Computed properties of MnPtNi2N (P4/mmm)

The starting structure is a calculated one from the Alexandria database (agm001617672).

Method
We optimised the atoms and lattice with plane-wave PBEsol in our DFT code, keeping the symmetry. For comparison we relaxed it with the hybrid HSE06 (our DFT code) and the machine-learned potential MACE-MPA-0.

Computing times, on virtual CPUs of a shared AMD EPYC server
Method | k-points | One run
PBEsol (our DFT code) | 9×9×5 | 67 s on 1 CPU
r2SCAN (our DFT code) | 9×9×5 | 62 s on 1 CPU
HSE06 (our DFT code) | 9×9×5 | 58 s on 16 CPUs
MACE-MPA-0 | n/a | under 1 s on 1 CPU
PBEsol+DMFT (w2dynamics) | 16×16×16 | not given
One run is the wall time to compute the 10-atom cell from scratch, at fixed geometry with those k-points, plus any analysis of its bands, orbitals and charges, which differs between methods. DMFT's k-points and times are for primitive cells, which can have fewer atoms, and one run covers its bands and all the iterations of its loop.

The formation energy's elemental references include antiferromagnetic fcc Mn. HSE06 tends to make a metal's bands too wide and its moments too large, so a GGA is often nearer to measurement. The density of states is a broadened average over interpolated bands, and can be 20% or more from the value at the Fermi level itself. Bulk MnPtNi2N was computed with one antiparallel order, which can lower its symmetry. At its relaxed geometry under PBEsol, the parallel order ends about 20 meV per magnetic atom higher, and no other order was tried.

Structure
The crystal is tetragonal (P4/mmm). Its 10-atom cell in extended XYZ format, in Å:
10
Lattice="3.7778 0 0 0 3.7778 0 0 0 7.5969" pbc="T T T"
N 0 0 1.899
N 0 0 5.698
Mn 0 0 0
Mn 0 0 3.798
Ni 0 1.889 1.899
Ni 1.889 0 1.899
Ni 0 1.889 5.698
Ni 1.889 0 5.698
Pt 1.889 1.889 0
Pt 1.889 1.889 3.798

Stability
At 0 K, PBEsol finds no imaginary vibration at the zone centre.

Properties
Property | Method and value
Formation energy (eV/atom) | PBEsol gives −0.209, MACE-MPA-0 gives −0.193
Spin moment per atom (μB) | PBEsol gives 0.00, HSE06 gives 0.35
Volume per atom (Å³) | PBEsol gives 10.84, MACE-MPA-0 gives 11.31
Bulk modulus (GPa) | PBEsol gives 241, MACE-MPA-0 gives 201
Density of states within 0.4 eV of E_F (states/eV per atom) | PBEsol gives 1.00, HSE06 gives 0.23
Shear modulus (GPa) | PBEsol gives 88, MACE-MPA-0 gives 85

It has no band gap in PBEsol. It has none in HSE06 either. r2SCAN-L in the program VASP has no result, as it failed a test of convergence. Dynamical mean-field theory (PBEsol+DMFT in w2dynamics; U = 6.8 eV and J = 0.76 eV on Mn d; U = 8.9 eV and J = 0.93 eV on Ni d; a static U of 6 eV on N p) describes the paramagnet at 600 K. Such results depend on U and J, and some true Mott insulators stay metals. The paramagnet is a metal whose carriers scatter off the localised d electrons of Mn, so no mass enhancement is given. It has unscreened d moments of up to 3.4 μB.